HfCo2Si (P4/mmm)

The starting structure is that of OsSi (Pm-3m), with Os replaced by Co and half of the Si replaced by Hf in one ordered arrangement.

PBEsol: plane-wave DFT (GPAW), gave the structure
PET-OMat-S: machine-learned potential, relaxed for itself

Computing times, on virtual CPUs of a shared server
Method | k-points | One run
PBEsol (GPAW) | 15×15×6 | 3.6 min on 2 CPUs
PET-OMat-S | n/a | under 1 s on 1 CPU
One run is the wall time to compute the 4-atom cell from scratch, at fixed geometry with those k-points, plus any analysis of its bands, orbitals and charges, which differs between methods.

The density of states is a broadened average over interpolated bands, and can be 20% or more from the value at the Fermi level itself. The properties listed below are for a state with no moment on Co. The Fermi velocity is from interpolated bands, which at times puts it 10 to 20% too low.

data_HfCo2Si
_symmetry_space_group_name_H-M 'P4/mmm'
_symmetry_Int_Tables_number 123
_cell_length_a 2.786
_cell_length_b 2.786
_cell_length_c 6.492
_cell_angle_alpha 90
_cell_angle_beta 90
_cell_angle_gamma 90
loop_
_atom_site_label
_atom_site_fract_x
_atom_site_fract_y
_atom_site_fract_z
Si1 0.5 0.5 0
Co1 0 0 0.2033
Hf1 0.5 0.5 0.5

At 0 K, PBEsol in the program VASP finds no imaginary vibration at the zone centre, though PET-OMat-S finds a vibration that is very soft or unstable.

Formation energy (eV/atom): PBEsol gives −0.508, PET-OMat-S gives −0.453
Volume per atom (Å³): PBEsol gives 12.59, PET-OMat-S gives 12.94
Bulk modulus (GPa): PET-OMat-S gives 182
Density of states at E_F (states/eV per atom): PBEsol gives 0.70
Shear modulus (GPa): PET-OMat-S gives 65
Debye temperature from elasticity (K): PET-OMat-S gives 357
Highest phonon at Γ (cm⁻¹): PET-OMat-S gives 336
Mean Fermi velocity (10⁵ m/s): PBEsol gives 2.9

It has no band gap in PBEsol, and the states at the Fermi level are mainly Co d and Hf d.